Relaxed structures: Co5Pd2

In Co5Pd2, every Pd atom was replaced by Mn, Ir or Pt. Each began in the structure of Co5Pd2, and the atoms and the lattice relaxed within its symmetry.

Co5Mn2 (C2/m), held on the lattice of Co5Pd2, spin-polarized, relaxed in PBEsol (GPAW):
{"group": "C2/m", "cell": {"a": 8.097, "b": 3.603, "c": 5.735, "beta": 98.81}, "sites": [["Co", "2a", 0, 0, 0], ["Co", "4i", 0.149, 0, 0.431], ["Co", "4i", 0.217, 0.5, 0.1438], ["Mn", "4i", 0.067, 0.5, 0.7244]]}
